Relaxed structures: WMo4Se10

In WMo4Se10, one Se atom in 20 (site 2 of 10) was replaced by S or Br. All runs used one cell of 30 atoms, in which the atoms and the lattice relaxed.

WMo4Se10 (started in Cm), relaxed in r2SCAN+rVV10:
30
Lattice="0.0007 -6.6142 0 6.6122 -1.6542 0.0404 1.9819 1.6534 14.1839" pbc="T T T"
Se 1.776 -4.96 0.717
Se 1.775 -1.653 0.717
Se 5.099 -6.615 1.217
Se 5.099 -3.308 1.217
Mo 6.874 -4.961 1.931
Mo 6.874 -1.654 1.931
Se 2.167 -6.614 3.552
Se 2.167 -3.307 3.552
Se 5.498 -4.962 4.05
Se 5.498 -1.655 4.05
Mo 7.27 -6.615 4.766
Mo 7.27 -3.308 4.766
Se 2.563 -4.96 6.388
Se 2.562 -1.653 6.388
Se 5.895 -6.615 6.887
Se 5.895 -3.308 6.887
Mo 7.667 -4.961 7.605
Mo 7.666 -1.654 7.605
Se 2.961 -3.307 9.225
Se 2.96 0 9.225
Se 6.291 -4.962 9.724
Se 6.291 -1.655 9.724
Mo 8.063 -6.615 10.438
Mo 8.063 -3.308 10.438
Se 3.358 -4.961 12.067
Se 3.358 -1.653 12.067
Se 6.688 -3.308 12.567
Se 6.688 -0.001 12.567
W 8.461 -4.961 13.288
W 8.461 -1.654 13.288

S substituting for Se (site 2 of 10) in WMo4Se10 (Cm), 1 in 20, relaxed in r2SCAN+D3(BJ):
30
Lattice="-0.0011 -6.5936 0.0003 6.5595 -1.6473 0.0428 1.972 1.6482 14.138" pbc="T T T"
S 1.609 -4.946 0.736
Se 1.769 -1.648 0.721
Se 5.001 -6.588 1.22
Se 5.041 -3.299 1.214
Mo 6.81 -4.964 1.915
Mo 6.807 -1.628 1.914
Se 2.162 -6.587 3.517
Se 2.165 -3.304 3.518
Se 5.447 -4.944 4.038
Se 5.447 -1.647 4.038
Mo 0.659 -4.945 4.706
Mo 0.663 -1.648 4.698
Se 2.57 -4.946 6.36
Se 2.57 -1.648 6.356
Se 5.851 -6.593 6.87
Se 5.854 -3.295 6.864
Mo 1.065 -3.297 7.537
Mo 1.065 0 7.538
Se 2.969 -3.296 9.197
Se 2.969 -0.001 9.2
Se 6.247 -4.944 9.695
Se 6.249 -1.648 9.696
Mo 1.458 -4.943 10.368
Mo 1.457 -1.651 10.37
Se 3.356 -4.938 12.049
Se 3.357 -1.656 12.049
Se 6.629 -3.298 12.532
Se 6.632 0.003 12.528
W 8.398 -4.944 13.276
W 8.4 -1.648 13.251

S substituting for Se (site 2 of 10) in WMo4Se10 (Cm), 1 in 20, relaxed in rVV10 (doubtful: it relaxed to a cell whose proportions differ from the given one's by over 8%):
30
Lattice="-0.001 -6.7046 0.0003 6.6018 -1.6752 0.0528 2.0047 1.6759 14.3757" pbc="T T T"
S 1.631 -5.029 0.749
Se 1.802 -1.676 0.733
Se 5.054 -3.355 1.245
Se 5.011 -6.699 1.25
Mo 6.857 -5.049 1.956
Mo 6.852 -1.654 1.954
Se 2.201 -6.697 3.574
Se 2.205 -3.36 3.576
Se 5.468 -5.028 4.115
Se 5.468 -1.675 4.115
Mo 0.67 -5.028 4.785
Mo 0.675 -1.676 4.776
Se 2.616 -5.029 6.466
Se 2.616 -1.676 6.462
Se 5.879 -6.704 6.995
Se 5.882 -3.351 6.988
Mo 1.083 -3.352 7.664
Mo 1.084 0 7.665
Se 3.022 -3.351 9.351
Se 3.022 -0.001 9.355
Se 6.282 -5.027 9.868
Se 6.284 -1.675 9.87
Mo 1.483 -5.026 10.542
Mo 1.482 -1.678 10.545
Se 3.416 -5.021 12.251
Se 3.417 -1.684 12.251
Se 6.673 0.003 12.748
Se 6.669 -3.354 12.753
W 8.472 -5.027 13.51
W 8.473 -1.676 13.483

S substituting for Se (site 2 of 10) in WMo4Se10 (Cm), 1 in 20, relaxed in r2SCAN+rVV10:
30
Lattice="-0.0011 -6.601 0.0002 6.6018 -1.6492 0.0379 1.9741 1.65 14.1538" pbc="T T T"
S 1.611 -4.951 0.736
Se 1.771 -1.65 0.721
Se 5.041 -6.596 1.216
Se 5.081 -3.303 1.21
Mo 6.852 -4.969 1.912
Mo 6.849 -1.63 1.91
Se 2.164 -6.594 3.52
Se 2.167 -3.308 3.521
Se 5.488 -4.95 4.038
Se 5.488 -1.649 4.038
Mo 0.66 -4.951 4.711
Mo 0.664 -1.65 4.703
Se 2.573 -4.951 6.367
Se 2.573 -1.65 6.363
Se 5.893 -6.6 6.872
Se 5.896 -3.299 6.866
Mo 1.066 -3.3 7.545
Mo 1.067 0 7.547
Se 2.972 -3.3 9.208
Se 2.972 -0.001 9.211
Se 6.289 -4.949 9.701
Se 6.291 -1.649 9.703
Mo 1.46 -4.949 10.38
Mo 1.459 -1.652 10.382
Se 3.359 -4.944 12.063
Se 3.36 -1.658 12.063
Se 6.672 -3.301 12.541
Se 6.675 0.003 12.537
W 8.442 -4.949 13.286
W 8.444 -1.65 13.261

Br substituting for Se (site 2 of 10) in WMo4Se10 (Cm), 1 in 20, relaxed in r2SCAN+D3(BJ):
30
Lattice="0.0022 -6.6037 -0.0007 6.5814 -1.6531 0.039 1.9697 1.6518 14.1576" pbc="T T T"
Br 1.908 -4.95 0.674
Se 1.798 -1.65 0.721
Se 5.096 -6.604 1.215
Se 5.062 -3.306 1.239
Mo 0.266 -3.278 1.898
Mo 6.837 -1.675 1.934
Se 2.166 -6.608 3.557
Se 2.168 -3.295 3.562
Se 5.452 -4.948 4.034
Se 5.45 -1.66 4.036
Mo 7.224 -6.604 4.743
Mo 7.229 -3.303 4.758
Se 2.542 -4.952 6.372
Se 2.547 -1.65 6.385
Se 5.845 -6.606 6.863
Se 5.842 -3.306 6.87
Mo 7.615 -4.955 7.59
Mo 7.612 -1.651 7.587
Se 2.947 -3.302 9.201
Se 2.94 0.002 9.2
Se 6.239 -4.956 9.707
Se 6.241 -1.653 9.708
Mo 8.018 -6.602 10.417
Mo 8.017 -3.307 10.416
Se 3.346 -4.963 12.035
Se 3.348 -1.64 12.033
Se 6.65 -3.311 12.547
Se 6.649 0.001 12.552
W 1.841 -3.299 13.204
W 1.845 -0.003 13.245

Br substituting for Se (site 2 of 10) in WMo4Se10 (Cm), 1 in 20, relaxed in rVV10 (doubtful: it relaxed to a cell whose proportions differ from the given one's by over 8%):
30
Lattice="0.0035 -6.7126 -0.0014 6.6329 -1.6816 0.0482 2.0034 1.6801 14.3909" pbc="T T T"
Br 1.956 -5.031 0.682
Se 1.832 -1.676 0.736
Se 5.113 -6.715 1.244
Se 5.087 -3.362 1.272
Mo 6.902 -5.022 1.975
Mo 6.893 -1.694 1.972
Se 2.207 -6.715 3.613
Se 2.209 -3.35 3.618
Se 5.481 -5.032 4.109
Se 5.479 -1.688 4.111
Mo 7.286 -6.713 4.828
Mo 7.292 -3.359 4.844
Se 2.59 -5.032 6.475
Se 2.594 -1.676 6.487
Se 5.882 -6.716 6.986
Se 5.878 -3.361 6.992
Mo 7.685 -5.037 7.723
Mo 7.681 -1.679 7.721
Se 3.002 -3.355 9.352
Se 2.995 0.004 9.351
Se 6.283 -5.039 9.876
Se 6.283 -1.681 9.877
Mo 8.095 -6.712 10.596
Mo 8.094 -3.36 10.593
Se 3.408 -5.043 12.234
Se 3.409 -1.666 12.231
Se 6.7 -3.367 12.762
Se 6.697 0 12.769
W 1.874 -3.354 13.427
W 1.876 -0.002 13.467

Br substituting for Se (site 2 of 10) in WMo4Se10 (Cm), 1 in 20, relaxed in r2SCAN+rVV10:
30
Lattice="0.0024 -6.6111 -0.0008 6.6197 -1.6551 0.0346 1.9715 1.6539 14.1738" pbc="T T T"
Br 1.908 -4.956 0.676
Se 1.801 -1.652 0.72
Se 5.136 -6.611 1.212
Se 5.097 -3.31 1.234
Mo 0.267 -3.277 1.9
Mo 6.876 -1.682 1.931
Se 2.171 -3.298 3.566
Se 2.165 -0.005 3.561
Se 5.49 -4.953 4.033
Se 5.488 -1.661 4.035
Mo 7.263 -6.611 4.743
Mo 7.268 -3.307 4.759
Se 2.544 -4.957 6.38
Se 2.549 -1.651 6.393
Se 5.883 -6.613 6.866
Se 5.88 -3.309 6.874
Mo 7.654 -4.961 7.595
Mo 7.651 -1.653 7.592
Se 2.95 -3.305 9.213
Se 2.943 0.002 9.212
Se 6.276 -4.962 9.714
Se 6.278 -1.655 9.715
Mo 8.058 -6.609 10.425
Mo 8.057 -3.311 10.424
Se 3.35 -4.968 12.049
Se 3.352 -1.642 12.047
Se 6.688 -3.315 12.558
Se 6.687 0.001 12.562
W 1.843 -3.302 13.218
W 1.846 -0.004 13.26
